Crystal record: BaCa2Au2 (I4/mmm)

The starting structure is a calculated one from the Alexandria database (agm002913975).

How was it computed?
Structure relaxed by r2SCAN in our DFT code. Also run on that structure: the hybrid HSE06 (our DFT code). Relaxed separately: PBEsol (our DFT code) and the machine-learned potential SevenNet-0.

Computing times, on virtual CPUs of a shared AMD EPYC server
Method | k-points | One run
r2SCAN (our DFT code) | 9×9×9 | 58 s on 1 CPU
r2SCAN (VASP) | 9×9×9 | not given
PBEsol (our DFT code) | 9×9×9 | 43 s on 1 CPU
MS-PBEl (VASP) | 9×9×9 | not given
r2SCAN+SOC (our DFT code) | 9×9×9 | 86 s on 2 CPUs
HSE06 (our DFT code) | 9×9×9 | 60 s on 12 CPUs
SevenNet-0 | n/a | under 1 s on 1 CPU
One run is the wall time to compute the 5-atom cell from scratch, at fixed geometry with those k-points, plus any analysis of its bands, orbitals and charges, which differs between methods.

HSE06 tends to make a metal's bands too wide and its moments too large, so a GGA is often nearer to measurement. The density of states is a broadened average over interpolated bands, and can be 20% or more from the value at the Fermi level itself.

Where are the atoms?
The crystal is tetragonal (I4/mmm). Its primitive cell in JSON:
{"lattice_angstrom": [[0.0, -4.8427, 0.0], [-4.8427, 0.0, 0.0], [2.4213, -2.4213, -6.6477]], "species": ["Ca", "Ca", "Ba", "Au", "Au"], "fractional": [[0.75, 0.75, 0.5], [0.25, 0.25, 0.5], [0.0, 0.0, 0.0], [0.3913, 0.6087, 0.2174], [0.6087, 0.3913, 0.7826]]}

What is known of its stability?
At 0 K, PBEsol finds no imaginary vibration at the zone centre.

What does the calculation predict?
Property | r2SCAN | HSE06 | PBEsol | SevenNet-0
Formation energy (eV/atom) | −0.646 | n/a | −0.581 | −0.651
Volume per atom (Å³) | 31.18 | n/a | 29.95 | 32.63
Bulk modulus (GPa) | n/a | n/a | 38 | 30
Density of states at E_F (states/eV per atom) | 0.59 | 0.51 | 0.62 | n/a
Shear modulus (GPa) | n/a | n/a | 10 | 12
Debye temperature from elasticity (K) | n/a | n/a | 131 | 142
Highest phonon at Γ (cm⁻¹) | n/a | n/a | 227 | 170

It has no band gap in r2SCAN. It has none in HSE06 either.